Relaxed structures: Mg2VIn3S8

One point defect at a time was put into Mg2VIn3S8: Mg interstitial; V interstitial. The perfect cell has 28 atoms. Its lattice was held, and the atoms relaxed.

A neutral Mg interstitial in Mg2VIn3S8 (R-3m), 28-atom cell, spin-polarized, relaxed in r2SCAN:
29
Lattice="-7.5632 0 0 3.7816 -6.5499 0 3.7816 -2.1833 12.2609" pbc="T T T"
V -7.491 -0.042 0.041
Mg -3.718 -2.22 0.911
S -3.748 -4.57 1.576
S 0.018 -4.377 1.594
S -5.761 -1.04 1.58
S -1.698 -1.019 1.576
In -1.856 -5.455 3.002
In 0.015 -2.215 3.002
In 1.904 -5.466 3.056
S -0.043 -6.26 4.629
S 1.618 -3.383 4.629
S 3.72 -6.514 4.668
S -1.92 -3.258 4.793
Mg -4.107 -1.995 5.16
V 0.003 -4.369 6.247
Mg 2.369 -7.677 6.459
Mg 4.052 -4.763 6.459
S 1.862 -5.442 7.587
S -3.6 -2.288 7.571
S -1.61 -5.47 7.763
S 0.151 -2.421 7.763
In 0.095 -6.617 9.318
In -1.682 -3.396 9.313
In 1.997 -3.323 9.318
S 0.173 -4.467 10.746
S 1.821 -7.816 10.754
S 5.913 -7.78 10.791
S 3.898 -4.219 10.754
Mg 3.842 -6.585 11.375

A neutral Mg interstitial in Mg2VIn3S8 (R-3m), 28-atom cell, spin-polarized, relaxed in PBEsol:
29
Lattice="-7.5225 0 0 3.7612 -6.5147 0 3.7612 -2.1716 12.1879" pbc="T T T"
V -7.441 -0.047 0.043
Mg -3.707 -2.203 0.893
S -3.727 -4.575 1.508
S -5.756 -1.02 1.547
S -1.663 -1 1.508
S 0.029 -4.36 1.598
In -1.848 -5.418 3
In 1.911 -5.446 3.03
In 0.006 -2.205 3
S 3.716 -6.489 4.636
S -0.013 -6.204 4.646
S 1.605 -3.401 4.646
S -1.88 -3.257 4.774
Mg -4.111 -1.97 5.154
V -0.014 -4.335 6.212
Mg 2.317 -7.619 6.397
Mg 3.995 -4.712 6.397
S 1.795 -5.38 7.513
S -3.578 -2.277 7.543
S -1.591 -5.436 7.67
S 0.151 -2.418 7.67
In -1.668 -3.38 9.246
In 0.103 -6.592 9.262
In 1.999 -3.307 9.262
S 1.8 -7.8 10.741
S 0.177 -4.445 10.672
S 3.894 -4.174 10.741
S 5.91 -7.755 10.768
Mg 3.829 -6.554 11.334

A neutral V interstitial in Mg2VIn3S8 (R-3m), 28-atom cell, spin-polarized, relaxed in r2SCAN:
29
Lattice="-7.5632 0 0 3.7816 -6.5499 0 3.7816 -2.1833 12.2609" pbc="T T T"
Mg -3.976 -2.295 0.952
S -1.826 -1.054 1.346
S -3.765 -4.582 1.534
S -5.851 -0.97 1.534
S -0.005 -4.37 1.596
In 1.871 -5.427 3.028
In 0.017 -2.217 3.028
In -1.896 -5.461 3.079
S 3.721 -6.585 4.412
S -0.003 -6.382 4.534
S -1.747 -3.362 4.534
S 1.751 -3.355 4.572
Mg -3.766 -2.174 5.143
V -0.023 -4.38 6.039
Mg 3.818 -6.529 6.827
S 1.709 -5.453 7.445
S -0.087 -2.343 7.445
S -1.737 -5.369 7.617
S -3.641 -2.102 7.578
In 1.964 -3.233 8.569
In 0.053 -6.547 9.096
In -1.862 -3.231 9.096
S 1.813 -7.687 10.65
S -0.19 -4.477 10.739
S 5.923 -7.645 10.835
S 3.904 -4.147 10.835
V 1.748 -3.357 11.221
Mg 3.828 -6.523 11.457
V 0.146 -8.649 12.237

A neutral V interstitial in Mg2VIn3S8 (R-3m), 28-atom cell, spin-polarized, relaxed in PBEsol (doubtful):
29
Lattice="-7.5225 0 0 3.7612 -6.5147 0 3.7612 -2.1716 12.1879" pbc="T T T"
Mg -3.948 -2.279 0.885
S -1.797 -1.038 1.367
S -3.789 -4.602 1.474
S -5.88 -0.98 1.474
S -0.039 -4.365 1.583
In -1.916 -5.449 3.026
In 1.841 -5.404 3.016
In 0.002 -2.219 3.016
S 3.691 -6.555 4.385
S -0.033 -6.321 4.542
S -1.73 -3.383 4.542
S 1.708 -3.357 4.581
Mg -3.752 -2.166 5.121
V -0.029 -4.36 6.005
Mg 3.824 -6.478 6.776
S 1.698 -5.399 7.364
S -0.065 -2.345 7.364
S -1.678 -5.312 7.511
S -3.587 -2.071 7.527
In 1.982 -3.199 8.529
In 0.077 -6.48 9.052
In -1.812 -3.208 9.052
S 1.691 -7.71 10.682
S -0.061 -4.378 10.667
S 5.915 -7.552 10.797
S 3.939 -4.131 10.797
V 1.902 -3.245 11.183
Mg 3.725 -6.536 11.384
V -3.759 -2.17 12.164
